Relaxed structures: Sc6InN7

A uniaxial stress strained Sc6InN7 along [11-20]. Positive strain is tensile. Indices refer to the conventional cell of the ordered crystal (R-3m). On the cubic axes of the simpler crystal in which Sc and In aren't told apart, [11-20] is of the type <110>. The atoms and the rest of the lattice relaxed, so that the only stress is the imposed one.

Sc6InN7 (R-3m), relaxed in PBE (VASP):
{"group": "R-3m", "cell": {"a": 3.22, "c": 54.934}, "sites": [["In", "3a", 0, 0, 0], ["N", "3b", 0, 0, 0.5], ["N", "6c", 0, 0, 0.072], ["N", "6c", 0, 0, 0.214], ["N", "6c", 0, 0, 0.3587], ["Sc", "6c", 0, 0, 0.143], ["Sc", "6c", 0, 0, 0.2851], ["Sc", "6c", 0, 0, 0.429]]}

Sc6InN7 (R-3m), +0.75% uniaxial strain along [11-20], relaxed in PBE (VASP):
{"group": "C2/m", "cell": {"a": 5.569, "b": 3.245, "c": 18.384, "beta": 95.88}, "sites": [["In", "2a", 0, 0, 0], ["N", "2d", 0, 0.5, 0.5], ["N", "4i", 0.0717, 0, 0.2159], ["N", "4i", 0.1417, 0.5, 0.9238], ["N", "4i", 0.2141, 0, 0.642], ["Sc", "4i", 0.0711, 0.5, 0.713], ["Sc", "4i", 0.143, 0, 0.429], ["Sc", "4i", 0.215, 0.5, 0.1446]]}

Sc6InN7 (R-3m), +1.5% uniaxial strain along [11-20], relaxed in PBE (VASP):
{"group": "C2/m", "cell": {"a": 5.559, "b": 3.269, "c": 18.365, "beta": 95.96}, "sites": [["In", "2a", 0, 0, 0], ["N", "2d", 0, 0.5, 0.5], ["N", "4i", 0.0714, 0, 0.2159], ["N", "4i", 0.1422, 0.5, 0.9238], ["N", "4i", 0.2143, 0, 0.642], ["Sc", "4i", 0.0712, 0.5, 0.713], ["Sc", "4i", 0.1429, 0, 0.429], ["Sc", "4i", 0.2151, 0.5, 0.1446]]}

Sc6InN7 (R-3m), +2.25% uniaxial strain along [11-20], relaxed in PBE (VASP):
{"group": "C2/m", "cell": {"a": 5.55, "b": 3.293, "c": 18.347, "beta": 96.06}, "sites": [["In", "2a", 0, 0, 0], ["N", "2d", 0, 0.5, 0.5], ["N", "4i", 0.0711, 0, 0.2159], ["N", "4i", 0.1427, 0.5, 0.9238], ["N", "4i", 0.2144, 0, 0.642], ["Sc", "4i", 0.0713, 0.5, 0.713], ["Sc", "4i", 0.1429, 0, 0.429], ["Sc", "4i", 0.2151, 0.5, 0.1446]]}

Sc6InN7 (R-3m), +2.25% uniaxial strain along [11-20], other dimensions held, relaxed in PBE (VASP):
{"group": "C2/m", "cell": {"a": 5.578, "b": 3.293, "c": 18.405, "beta": 95.8}, "sites": [["In", "2a", 0, 0, 0], ["N", "2d", 0, 0.5, 0.5], ["N", "4i", 0.0719, 0, 0.2159], ["N", "4i", 0.1416, 0.5, 0.9238], ["N", "4i", 0.214, 0, 0.642], ["Sc", "4i", 0.0708, 0.5, 0.713], ["Sc", "4i", 0.143, 0, 0.429], ["Sc", "4i", 0.2159, 0.5, 0.1446]]}
